Relaxed structures: GaAl3N3P

In GaAl3N3P, one Ga atom in 4 was replaced by Si or Sn. All runs used one cell of 32 atoms, in which the atoms and the lattice relaxed.

GaAl3N3P (Cm), relaxed in r2SCAN (VASP):
{"group": "Cm", "cell": {"a": 12.169, "b": 3.308, "c": 5.737, "beta": 117.11}, "sites": [["Al", "2a", 0.2716, 0, 0.5983], ["Al", "2a", 0.4794, 0, 0.1156], ["Al", "2a", 0.4983, 0.5, 0.6952], ["Ga", "2a", 0.2466, 0.5, 0.0852], ["N", "2a", 0.0531, 0.5, 0.8883], ["N", "2a", 0.3043, 0, 0.9651], ["N", "2a", 0.3219, 0.5, 0.4998], ["P", "2a", 0.0647, 0, 0.3924]]}

GaAl3N3P (Cm), relaxed in PBEsol (VASP):
{"group": "Cm", "cell": {"a": 12.178, "b": 3.309, "c": 5.736, "beta": 117.06}, "sites": [["Al", "2a", 0.2721, 0, 0.5981], ["Al", "2a", 0.4783, 0, 0.1144], ["Al", "2a", 0.4989, 0.5, 0.6965], ["Ga", "2a", 0.2463, 0.5, 0.0855], ["N", "2a", 0.054, 0.5, 0.8893], ["N", "2a", 0.303, 0, 0.9651], ["N", "2a", 0.3222, 0.5, 0.4986], ["P", "2a", 0.0652, 0, 0.3925]]}

Si substituting for Ga in GaAl3N3P (Cm), 1 in 4, relaxed in r2SCAN (VASP):
32
Lattice="0 -6.6132 0 2.7517 -3.3066 -5.028 9.5475 3.3066 5.0898" pbc="T T T"
Al 2.598 -8.299 -4.23
Al 2.598 -4.927 -4.23
N 4.189 -8.423 -3.146
N 4.189 -4.803 -3.146
Si 4.254 -3.307 -2.069
Ga 4.248 -6.613 -1.99
Al 0.893 -6.613 -1.519
Al 6.942 -4.964 -1.469
Al 0.922 -3.307 -1.529
Al 6.942 -1.65 -1.469
N 5.871 -3.307 -1.169
N 6.054 -6.613 -1.051
N 2.778 -3.307 -0.861
N 2.64 -6.613 -0.741
N 8.666 -4.942 -0.657
N 8.666 -1.671 -0.657
Al 2.679 -4.988 0.256
Al 8.809 -3.307 0.344
Al 2.679 -1.626 0.256
Al 8.749 0 0.317
Al 5.952 -3.307 0.787
Al 5.953 0 0.842
P 10.737 0 1.345
P 4.612 -4.95 1.377
P 10.826 -3.307 1.375
P 4.612 -1.663 1.377
N 7.556 -3.307 1.814
N 7.551 0 1.847
Ga 7.614 -1.654 3.018
Ga 7.614 1.654 3.018
N 9.615 -1.646 4.032
N 9.615 1.646 4.032

Si substituting for Ga in GaAl3N3P (Cm), 1 in 4, relaxed in PBEsol (VASP):
32
Lattice="0 -6.6192 0 2.751 -3.3096 -5.0214 9.5462 3.3096 5.0838" pbc="T T T"
Al 2.607 -8.308 -4.226
Al 2.607 -4.931 -4.226
N 4.197 -8.425 -3.135
N 4.197 -4.814 -3.135
Si 4.252 -3.31 -2.064
Ga 4.244 -6.619 -1.986
Al 0.876 -6.619 -1.524
Al 6.934 -4.965 -1.462
Al 0.908 -3.31 -1.531
Al 6.934 -1.654 -1.462
N 5.869 -3.31 -1.166
N 6.045 -6.619 -1.052
N 2.773 -3.31 -0.867
N 2.632 -6.619 -0.748
N 8.672 -4.946 -0.662
N 8.672 -1.673 -0.662
Al 2.678 -4.988 0.252
Al 8.809 -3.31 0.344
Al 2.678 -1.632 0.252
Al 8.744 0 0.313
Al 5.968 -3.31 0.795
Al 5.964 0 0.849
P 10.736 0 1.336
P 4.613 -4.954 1.374
P 10.829 -3.31 1.366
P 4.613 -1.666 1.374
N 7.569 -3.31 1.839
N 7.563 0 1.866
Ga 7.621 -1.653 3.026
Ga 7.621 1.653 3.026
N 9.582 -1.648 4.007
N 9.582 1.648 4.007

Sn substituting for Ga in GaAl3N3P (Cm), 1 in 4, relaxed in r2SCAN (VASP):
32
Lattice="0 -6.5065 0 2.8049 -3.2532 -5.1121 9.8599 3.2532 5.2462" pbc="T T T"
Al 2.549 -8.063 -4.372
Al 2.549 -4.95 -4.372
N 4.158 -8.045 -3.398
N 4.158 -4.968 -3.398
Ga 4.315 -6.506 -2.122
Sn 4.32 -3.253 -1.993
Al 7.382 -4.915 -1.428
Al 7.382 -1.592 -1.428
N 6.336 -6.506 -1.036
N 2.606 -6.506 -0.743
N 9.149 -4.961 -0.708
N 2.439 -3.253 -0.652
N 9.149 -1.546 -0.708
N 7.036 -3.253 -0.645
Al 8.845 -3.253 0.222
Al 2.649 -4.868 0.303
Al 2.649 -1.639 0.303
Al 9.155 0 0.385
Al 6.19 0 0.847
Al 6.247 -3.253 0.993
P 4.691 -4.883 1.399
P 10.887 -3.253 1.436
P 4.691 -1.624 1.399
P 11.102 0 1.542
N 7.811 0 1.859
N 7.826 -3.253 1.996
Ga 7.909 -1.652 3.134
Ga 7.909 1.652 3.134
Al 10.693 -3.253 3.685
Al 10.641 0 3.734
N 9.735 -1.634 4.117
N 9.735 1.634 4.117

Sn substituting for Ga in GaAl3N3P (Cm), 1 in 4, relaxed in PBEsol (VASP):
32
Lattice="0 -6.499 0 2.8119 -3.2495 -5.1067 9.8751 3.2495 5.2356" pbc="T T T"
Al 2.57 -8.047 -4.355
Al 2.57 -4.951 -4.355
N 4.178 -8.036 -3.37
N 4.178 -4.961 -3.37
Ga 4.337 -6.499 -2.105
Sn 4.342 -3.249 -1.952
Al 7.391 -4.914 -1.444
Al 7.391 -1.585 -1.444
N 6.333 -6.499 -1.052
N 2.609 -6.499 -0.747
N 9.167 -4.954 -0.725
N 7.045 -3.249 -0.658
N 9.167 -1.545 -0.725
N 2.433 -3.249 -0.649
Al 8.859 -3.249 0.206
Al 2.642 -4.865 0.303
Al 2.642 -1.634 0.303
Al 9.174 0 0.376
Al 6.213 0 0.843
Al 6.259 -3.249 0.991
P 4.694 -4.88 1.377
P 10.892 -3.249 1.424
P 4.694 -1.619 1.377
P 11.123 0 1.535
N 7.835 0 1.861
N 7.85 -3.249 1.988
Ga 7.924 -1.651 3.127
Ga 7.924 1.651 3.127
Al 10.705 -3.249 3.678
Al 10.647 0 3.728
N 9.738 -1.634 4.107
N 9.738 1.634 4.107
